Relaxed structures: VRh

Films of VRh with (101) faces were cut to different thicknesses. Each has the bulk's composition, and bare surfaces. The in-plane lattice was held at the bulk's, and all atoms relaxed.

VRh (P4/mmm), relaxed in MS-B86bl (VASP):
{"group": "P4/mmm", "cell": {"a": 2.717, "c": 3.64}, "sites": [["Rh", "1d", 0.5, 0.5, 0.5], ["V", "1a", 0, 0, 0]]}

The (101) surface of VRh (P4/mmm), 4.3 Å film, relaxed in r2SCAN (our DFT code):
4
Lattice="4.5394 0 0 0 2.7134 0 0 0 15.1638" pbc="T T F"
Rh 0.976 1.357 6.305
V 3.245 0 6.782
V 0.976 0 8.382
Rh 3.245 1.357 8.858

The (101) surface of VRh (P4/mmm), 4.3 Å film, relaxed in PBEsol (our DFT code):
4
Lattice="4.5171 0 0 0 2.6978 0 0 0 15.1638" pbc="T T F"
Rh 0.971 1.349 6.317
V 3.23 0 6.775
V 0.971 0 8.389
Rh 3.229 1.349 8.847

The (101) surface of VRh (P4/mmm), 4.3 Å film, relaxed in MS-B86bl (VASP):
4
Lattice="4.5424 0 0 0 2.7168 0 0 0 15.1638" pbc="T T F"
Rh 0.976 1.358 6.274
V 3.248 0 6.795
V 0.976 0 8.369
Rh 3.248 1.358 8.89

The (101) surface of VRh (P4/mmm), 6.5 Å film, relaxed in r2SCAN (our DFT code):
6
Lattice="4.5394 0 0 0 2.7134 0 0 0 17.3276" pbc="T T F"
Rh 0.65 1.357 6.534
V 2.87 0 6.618
V 1.301 0 8.664
Rh 3.571 1.357 8.664
V 4.271 0 10.709
Rh 1.952 1.357 10.794

The (101) surface of VRh (P4/mmm), 6.5 Å film, relaxed in PBEsol (our DFT code):
6
Lattice="4.5171 0 0 0 2.6978 0 0 0 17.3276" pbc="T T F"
Rh 0.646 1.349 6.548
V 2.855 0 6.623
V 1.295 0 8.664
Rh 3.553 1.349 8.664
V 4.251 0 10.704
Rh 1.943 1.349 10.779

The (101) surface of VRh (P4/mmm), 6.5 Å film, relaxed in MS-B86bl (VASP):
6
Lattice="4.5424 0 0 0 2.7168 0 0 0 17.3276" pbc="T T F"
Rh 0.622 1.358 6.52
V 2.848 0 6.616
V 1.302 0 8.664
Rh 3.573 1.358 8.664
V 4.298 0 10.712
Rh 1.982 1.358 10.807

The (101) surface of VRh (P4/mmm), 8.7 Å film, relaxed in r2SCAN (our DFT code):
8
Lattice="4.5394 0 0 0 2.7134 0 0 0 19.4914" pbc="T T F"
V 2.981 0 6.563
Rh 0.718 1.357 6.556
Rh 3.491 1.357 8.626
V 1.216 0 8.673
V 4.307 0 10.819
Rh 2.031 1.357 10.866
V 2.541 0 12.928
Rh 0.264 1.357 12.935

The (101) surface of VRh (P4/mmm), 8.7 Å film, relaxed in PBEsol (our DFT code):
8
Lattice="4.5171 0 0 0 2.6978 0 0 0 19.4914" pbc="T T F"
V 2.924 0 6.596
Rh 0.683 1.349 6.564
Rh 3.488 1.349 8.648
V 1.215 0 8.659
V 4.28 0 10.833
Rh 2.008 1.349 10.843
V 2.571 0 12.896
Rh 0.295 1.349 12.928

The (101) surface of VRh (P4/mmm), 8.7 Å film, relaxed in MS-B86bl (VASP):
8
Lattice="4.5424 0 0 0 2.7168 0 0 0 19.4914" pbc="T T F"
Rh 0.716 1.358 6.54
V 2.993 0 6.559
Rh 3.505 1.358 8.634
V 1.223 0 8.664
V 4.303 0 10.827
Rh 2.021 1.358 10.857
V 2.533 0 12.932
Rh 0.268 1.358 12.951

The (101) surface of VRh (P4/mmm), 10.8 Å film, relaxed in r2SCAN (our DFT code):
10
Lattice="4.5394 0 0 0 2.7134 0 0 0 21.6551" pbc="T T F"
V 3.411 0 6.399
Rh 1.155 1.357 6.67
Rh 3.436 1.357 8.51
V 1.121 0 8.796
V 4.221 0 10.828
Rh 1.952 1.357 10.828
V 2.782 0 12.859
Rh 0.467 1.357 13.145
Rh 2.748 1.357 14.986
V 0.492 0 15.257

The (101) surface of VRh (P4/mmm), 10.8 Å film, relaxed in PBEsol (our DFT code):
10
Lattice="4.5171 0 0 0 2.6978 0 0 0 21.6551" pbc="T T F"
V 3.395 0 6.416
Rh 1.147 1.349 6.689
Rh 3.417 1.349 8.526
V 1.113 0 8.807
V 4.201 0 10.828
Rh 1.942 1.349 10.828
V 2.771 0 12.848
Rh 0.467 1.349 13.129
Rh 2.737 1.349 14.967
V 0.489 0 15.239

The (101) surface of VRh (P4/mmm), 10.8 Å film, relaxed in MS-B86bl (VASP):
10
Lattice="4.5424 0 0 0 2.7168 0 0 0 21.6551" pbc="T T F"
V 3.411 0 6.38
Rh 1.149 1.358 6.656
Rh 3.44 1.358 8.506
V 1.137 0 8.782
V 4.224 0 10.828
Rh 1.953 1.358 10.828
V 2.769 0 12.873
Rh 0.466 1.358 13.149
Rh 2.757 1.358 15
V 0.495 0 15.275
